Relaxed structures: SrAlSiH

In SrAlSiH, every Sr atom was replaced by Ca or Ba. Each began in the structure of SrAlSiH, and the atoms and the lattice relaxed within its symmetry.

SrAlSiH (P3m1), relaxed in PBEsol (VASP):
{"group": "P3m1", "cell": {"a": 4.21, "c": 4.799}, "sites": [["Al", "1a", 0, 0, 0.4653], ["H", "1a", 0, 0, 0.098], ["Si", "1c", "2/3", "1/3", 0.5543], ["Sr", "1b", "1/3", "2/3", 0.0054]]}

SrAlSiH (P3m1), relaxed in LDA (GPAW):
{"group": "P3m1", "cell": {"a": 4.176, "c": 4.731}, "sites": [["Al", "1a", 0, 0, 0.4664], ["H", "1a", 0, 0, 0.0954], ["Si", "1c", "2/3", "1/3", 0.5547], ["Sr", "1b", "1/3", "2/3", 0.0065]]}

SrAlSiH (P3m1), relaxed in rev-vdW-DF2 (CP2K):
{"group": "P3m1", "cell": {"a": 4.219, "c": 4.905}, "sites": [["Al", "1a", 0, 0, 0.4613], ["H", "1a", 0, 0, 0.1039], ["Si", "1c", "2/3", "1/3", 0.5554], ["Sr", "1b", "1/3", "2/3", 0.0025]]}

CaAlSiH (P3m1), relaxed in PBEsol (VASP):
{"group": "P3m1", "cell": {"a": 4.127, "c": 4.546}, "sites": [["Al", "1a", 0, 0, 0.4666], ["Ca", "1b", "1/3", "2/3", 0.0092], ["H", "1a", 0, 0, 0.0782], ["Si", "1c", "2/3", "1/3", 0.569]]}

CaAlSiH (P3m1), relaxed in LDA (GPAW):
{"group": "P3m1", "cell": {"a": 4.094, "c": 4.464}, "sites": [["Al", "1a", 0, 0, 0.4684], ["Ca", "1b", "1/3", "2/3", 0.011], ["H", "1a", 0, 0, 0.0741], ["Si", "1c", "2/3", "1/3", 0.5695]]}

CaAlSiH (P3m1), relaxed in rev-vdW-DF2 (CP2K):
{"group": "P3m1", "cell": {"a": 4.128, "c": 4.662}, "sites": [["Al", "1a", 0, 0, 0.461], ["Ca", "1b", "1/3", "2/3", 0.0044], ["H", "1a", 0, 0, 0.0862], ["Si", "1c", "2/3", "1/3", 0.5714]]}

BaAlSiH (P3m1), relaxed in LDA (GPAW):
{"group": "P3m1", "cell": {"a": 4.275, "c": 5.029}, "sites": [["Al", "1a", 0, 0, 0.4652], ["Ba", "1b", "1/3", "2/3", 0], ["H", "1a", 0, 0, 0.1194], ["Si", "1c", "2/3", "1/3", 0.5384]]}

BaAlSiH (P3m1), relaxed in rev-vdW-DF2 (CP2K):
{"group": "P3m1", "cell": {"a": 4.326, "c": 5.192}, "sites": [["Al", "1a", 0, 0, 0.4607], ["Ba", "1b", "1/3", "2/3", 0.9968], ["H", "1a", 0, 0, 0.1259], ["Si", "1c", "2/3", "1/3", 0.5397]]}

CaAlSiH (P3m1), held on the lattice of SrAlSiH, relaxed in PBEsol (VASP):
{"group": "P3m1", "cell": {"a": 4.21, "c": 4.799}, "sites": [["Al", "1a", 0, 0, 0.4611], ["Ca", "1b", "1/3", "2/3", 0.0009], ["H", "1a", 0, 0, 0.0922], ["Si", "1c", "2/3", "1/3", 0.5688]]}

CaAlSiH (P3m1), held on the lattice of SrAlSiH, relaxed in LDA (GPAW):
{"group": "P3m1", "cell": {"a": 4.176, "c": 4.731}, "sites": [["Al", "1a", 0, 0, 0.4618], ["Ca", "1b", "1/3", "2/3", 0.0024], ["H", "1a", 0, 0, 0.089], ["Si", "1c", "2/3", "1/3", 0.5698]]}

CaAlSiH (P3m1), held on the lattice of SrAlSiH, relaxed in rev-vdW-DF2 (CP2K):
{"group": "P3m1", "cell": {"a": 4.219, "c": 4.905}, "sites": [["Al", "1a", 0, 0, 0.4575], ["Ca", "1b", "1/3", "2/3", 0.995], ["H", "1a", 0, 0, 0.0992], ["Si", "1c", "2/3", "1/3", 0.5713]]}
